Orthorhombic In2Ga2PSb3 from first principles

In2Ga2PSb3 was modelled from Ga4PSb3 (Amm2; itself made from GaSb by substitution) by replacing 50% of the Ga by In in an ordered pattern.

Method
VASP relaxed the cell in PBEsol, with PBE PAW potentials (P, Ga_d, In_d, Sb), a 450 eV cutoff, Gaussian smearing of 0.1 eV. A copy was also relaxed with the machine-learned potential MACE-MPA-0.

Computing times, on virtual CPUs of a shared server
Method | k-points | One run
PBEsol (VASP) | 9×6×6 | 2.8 min on 2 CPUs
MACE-MPA-0 | n/a | under 1 s on 1 CPU
One run is the wall time to compute the 8-atom cell from scratch, at fixed geometry with those k-points, plus any analysis of its bands, orbitals and charges, which differs between methods.

The formation energy's elemental references include orthorhombic P.

Structure
The crystal is orthorhombic (Amm2). Its primitive cell in POSCAR format:
In2Ga2PSb3
1.0
4.354 0 0
0 4.33 6.1875
0 -4.33 6.1875
P Ga In Sb
1 2 2 3
Direct
0 0.3673 0.3673
0 0.4889 0.0237
0 0.0237 0.4889
0.5 0.9991 0.9991
0.5 0.4873 0.4873
0 0.8641 0.8641
0.5 0.3848 0.8847
0.5 0.8847 0.3848

Ga has 1 P at 2.44 and 3 Sb at 2.65 to 2.67 Å.

Properties
Property | PBEsol | MACE-MPA-0
Formation energy (eV/atom) | −0.088 | −0.143
Volume per atom (Å³) | 29.16 | 30.44
Bulk modulus (GPa) | n/a | 48

It has no band gap in PBEsol.

Stability
At 0 K, MACE-MPA-0 finds no imaginary vibration in a supercell of 16 atoms. Its PBEsol energy of mixing from Ga4PSb3 and In4PSb3 in the Amm2 structure is +15 meV/atom.